Relaxed structures: Ru4Ir

In Ru4Ir, one Ir atom in 7 was replaced by Cu or Pt. All runs used one cell of 35 atoms, in which the atoms and the lattice relaxed.

Cu substituting for Ir in Ru4Ir (R-3m), 1 in 7, relaxed in r2SCAN:
{"group": "R-3", "cell": {"a": 7.087, "c": 32.889}, "sites": [["Cu", "3a", 0, 0, 0], ["Ir", "18f", 0.0497, 0.237, 0.6666], ["Ru", "6c", 0, 0, 0.2003], ["Ru", "6c", 0, 0, 0.401], ["Ru", "18f", 0.0458, 0.2384, 0.4659], ["Ru", "18f", 0.0466, 0.2378, 0.0681], ["Ru", "18f", 0.0469, 0.2393, 0.2659], ["Ru", "18f", 0.0473, 0.2382, 0.8667]]}

Cu substituting for Ir in Ru4Ir (R-3m), 1 in 7, relaxed in PBEsol:
{"group": "R-3", "cell": {"a": 7.058, "c": 32.739}, "sites": [["Cu", "3a", 0, 0, 0], ["Ir", "18f", 0.0496, 0.2371, 0.6666], ["Ru", "6c", 0, 0, 0.2002], ["Ru", "6c", 0, 0, 0.401], ["Ru", "18f", 0.0458, 0.2383, 0.466], ["Ru", "18f", 0.0467, 0.2376, 0.068], ["Ru", "18f", 0.047, 0.2392, 0.2659], ["Ru", "18f", 0.0474, 0.2382, 0.8667]]}

Pt substituting for Ir in Ru4Ir (R-3m), 1 in 7, relaxed in r2SCAN:
{"group": "R-3", "cell": {"a": 7.104, "c": 32.934}, "sites": [["Ir", "18f", 0.0464, 0.2348, 0.6667], ["Pt", "3a", 0, 0, 0], ["Ru", "6c", 0, 0, 0.2002], ["Ru", "6c", 0, 0, 0.4011], ["Ru", "18f", 0.0473, 0.2386, 0.2657], ["Ru", "18f", 0.0473, 0.2385, 0.4662], ["Ru", "18f", 0.0475, 0.2394, 0.0683], ["Ru", "18f", 0.0476, 0.2382, 0.8668]]}

Pt substituting for Ir in Ru4Ir (R-3m), 1 in 7, relaxed in PBEsol:
{"group": "R-3", "cell": {"a": 7.075, "c": 32.782}, "sites": [["Ir", "18f", 0.0465, 0.8114, 0.6667], ["Pt", "3a", 0, 0, 0], ["Ru", "6c", 0, 0, 0.2002], ["Ru", "6c", 0, 0, 0.401], ["Ru", "18f", 0.0473, 0.8089, 0.4663], ["Ru", "18f", 0.0473, 0.8088, 0.2658], ["Ru", "18f", 0.0475, 0.8082, 0.0682], ["Ru", "18f", 0.0476, 0.8094, 0.8668]]}
